Relaxed structures: PbSe

A uniaxial stress strained PbSe along [111]. Positive strain is tensile. The atoms and the rest of the lattice relaxed, so that the only stress is the imposed one.

PbSe (Fm-3m), relaxed in N12 (VASP):
{"group": "Fm-3m", "cell": {"a": 6.144}, "sites": [["Pb", "4a", 0, 0, 0], ["Se", "4b", 0, 0, 0.5]]}

PbSe (Fm-3m), relaxed in B3LYP (VASP):
{"group": "Fm-3m", "cell": {"a": 6.294}, "sites": [["Pb", "4a", 0, 0, 0], ["Se", "4b", 0, 0, 0.5]]}

PbSe (Fm-3m), -1.2% uniaxial strain along [111], relaxed in HSE06 (our DFT code):
{"group": "R-3m", "cell": {"a": 4.382, "c": 10.561}, "sites": [["Pb", "3a", 0, 0, 0], ["Se", "3b", 0, 0, 0.5]]}

PbSe (Fm-3m), -1.2% uniaxial strain along [111], relaxed in PBEsol (VASP):
{"group": "R-3m", "cell": {"a": 4.334, "c": 10.444}, "sites": [["Pb", "3a", 0, 0, 0], ["Se", "3b", 0, 0, 0.5]]}

PbSe (Fm-3m), -1.2% uniaxial strain along [111], relaxed in r2SCAN (our DFT code):
{"group": "R-3m", "cell": {"a": 4.386, "c": 10.572}, "sites": [["Pb", "3a", 0, 0, 0], ["Se", "3b", 0, 0, 0.5]]}

PbSe (Fm-3m), -1.2% uniaxial strain along [111], relaxed in N12 (VASP):
{"group": "R-3m", "cell": {"a": 4.362, "c": 10.514}, "sites": [["Pb", "3a", 0, 0, 0], ["Se", "3b", 0, 0, 0.5]]}

PbSe (Fm-3m), -1.2% uniaxial strain along [111], relaxed in LDA (Quantum ESPRESSO):
{"group": "R-3m", "cell": {"a": 4.286, "c": 10.327}, "sites": [["Pb", "3a", 0, 0, 0], ["Se", "3b", 0, 0, 0.5]]}

PbSe (Fm-3m), -1.2% uniaxial strain along [111], relaxed in rSCAN (GPAW):
{"group": "R-3m", "cell": {"a": 4.384, "c": 10.566}, "sites": [["Pb", "3a", 0, 0, 0], ["Se", "3b", 0, 0, 0.5]]}

PbSe (Fm-3m), -1.2% uniaxial strain along [111], relaxed in B3LYP (VASP):
{"group": "R-3m", "cell": {"a": 4.468, "c": 10.77}, "sites": [["Pb", "3a", 0, 0, 0], ["Se", "3b", 0, 0, 0.5]]}

PbSe (Fm-3m), -2.4% uniaxial strain along [111], relaxed in HSE06 (our DFT code):
{"group": "R-3m", "cell": {"a": 4.4, "c": 10.433}, "sites": [["Pb", "3a", 0, 0, 0], ["Se", "3b", 0, 0, 0.5]]}

PbSe (Fm-3m), -2.4% uniaxial strain along [111], relaxed in PBEsol (VASP):
{"group": "R-3m", "cell": {"a": 4.353, "c": 10.317}, "sites": [["Pb", "3a", 0, 0, 0], ["Se", "3b", 0, 0, 0.5]]}

PbSe (Fm-3m), -2.4% uniaxial strain along [111], relaxed in r2SCAN (our DFT code):
{"group": "R-3m", "cell": {"a": 4.405, "c": 10.443}, "sites": [["Pb", "3a", 0, 0, 0], ["Se", "3b", 0, 0, 0.5]]}

PbSe (Fm-3m), -2.4% uniaxial strain along [111], relaxed in N12 (VASP):
{"group": "R-3m", "cell": {"a": 4.381, "c": 10.386}, "sites": [["Pb", "3a", 0, 0, 0], ["Se", "3b", 0, 0, 0.5]]}

PbSe (Fm-3m), -2.4% uniaxial strain along [111], relaxed in LDA (Quantum ESPRESSO):
{"group": "R-3m", "cell": {"a": 4.305, "c": 10.202}, "sites": [["Pb", "3a", 0, 0, 0], ["Se", "3b", 0, 0, 0.5]]}

PbSe (Fm-3m), -2.4% uniaxial strain along [111], relaxed in rSCAN (GPAW):
{"group": "R-3m", "cell": {"a": 4.402, "c": 10.438}, "sites": [["Pb", "3a", 0, 0, 0], ["Se", "3b", 0, 0, 0.5]]}

PbSe (Fm-3m), -2.4% uniaxial strain along [111], relaxed in B3LYP (VASP):
{"group": "R-3m", "cell": {"a": 4.485, "c": 10.639}, "sites": [["Pb", "3a", 0, 0, 0], ["Se", "3b", 0, 0, 0.5]]}

PbSe (Fm-3m), -3.6% uniaxial strain along [111], relaxed in HSE06 (our DFT code):
{"group": "R-3m", "cell": {"a": 4.418, "c": 10.304}, "sites": [["Pb", "3a", 0, 0, 0], ["Se", "3b", 0, 0, 0.5]]}

PbSe (Fm-3m), -3.6% uniaxial strain along [111], relaxed in PBEsol (VASP):
{"group": "R-3m", "cell": {"a": 4.372, "c": 10.19}, "sites": [["Pb", "3a", 0, 0, 0], ["Se", "3b", 0, 0, 0.5]]}

PbSe (Fm-3m), -3.6% uniaxial strain along [111], relaxed in r2SCAN (our DFT code):
{"group": "R-3m", "cell": {"a": 4.424, "c": 10.315}, "sites": [["Pb", "3a", 0, 0, 0], ["Se", "3b", 0, 0, 0.5]]}

PbSe (Fm-3m), -3.6% uniaxial strain along [111], relaxed in N12 (VASP):
{"group": "R-3m", "cell": {"a": 4.399, "c": 10.259}, "sites": [["Pb", "3a", 0, 0, 0], ["Se", "3b", 0, 0, 0.5]]}

PbSe (Fm-3m), -3.6% uniaxial strain along [111], relaxed in LDA (Quantum ESPRESSO):
{"group": "R-3m", "cell": {"a": 4.324, "c": 10.077}, "sites": [["Pb", "3a", 0, 0, 0], ["Se", "3b", 0, 0, 0.5]]}

PbSe (Fm-3m), -3.6% uniaxial strain along [111], relaxed in rSCAN (GPAW):
{"group": "R-3m", "cell": {"a": 4.421, "c": 10.309}, "sites": [["Pb", "3a", 0, 0, 0], ["Se", "3b", 0, 0, 0.5]]}

PbSe (Fm-3m), -3.6% uniaxial strain along [111], relaxed in B3LYP (VASP):
{"group": "R-3m", "cell": {"a": 4.503, "c": 10.508}, "sites": [["Pb", "3a", 0, 0, 0], ["Se", "3b", 0, 0, 0.5]]}

PbSe (Fm-3m), -3.6% uniaxial strain along [111], other dimensions held, relaxed in HSE06 (our DFT code):
{"group": "R-3m", "cell": {"a": 4.364, "c": 10.304}, "sites": [["Pb", "3a", 0, 0, 0], ["Se", "3b", 0, 0, 0.5]]}

PbSe (Fm-3m), -3.6% uniaxial strain along [111], other dimensions held, relaxed in PBEsol (VASP):
{"group": "R-3m", "cell": {"a": 4.315, "c": 10.19}, "sites": [["Pb", "3a", 0, 0, 0], ["Se", "3b", 0, 0, 0.5]]}

PbSe (Fm-3m), -3.6% uniaxial strain along [111], other dimensions held, relaxed in r2SCAN (our DFT code):
{"group": "R-3m", "cell": {"a": 4.368, "c": 10.315}, "sites": [["Pb", "3a", 0, 0, 0], ["Se", "3b", 0, 0, 0.5]]}

PbSe (Fm-3m), -3.6% uniaxial strain along [111], other dimensions held, relaxed in N12 (VASP):
{"group": "R-3m", "cell": {"a": 4.344, "c": 10.259}, "sites": [["Pb", "3a", 0, 0, 0], ["Se", "3b", 0, 0, 0.5]]}

PbSe (Fm-3m), -3.6% uniaxial strain along [111], other dimensions held, relaxed in LDA (Quantum ESPRESSO):
{"group": "R-3m", "cell": {"a": 4.267, "c": 10.077}, "sites": [["Pb", "3a", 0, 0, 0], ["Se", "3b", 0, 0, 0.5]]}

PbSe (Fm-3m), -3.6% uniaxial strain along [111], other dimensions held, relaxed in rSCAN (GPAW):
{"group": "R-3m", "cell": {"a": 4.366, "c": 10.309}, "sites": [["Pb", "3a", 0, 0, 0], ["Se", "3b", 0, 0, 0.5]]}

PbSe (Fm-3m), -3.6% uniaxial strain along [111], other dimensions held, relaxed in B3LYP (VASP):
{"group": "R-3m", "cell": {"a": 4.45, "c": 10.508}, "sites": [["Pb", "3a", 0, 0, 0], ["Se", "3b", 0, 0, 0.5]]}
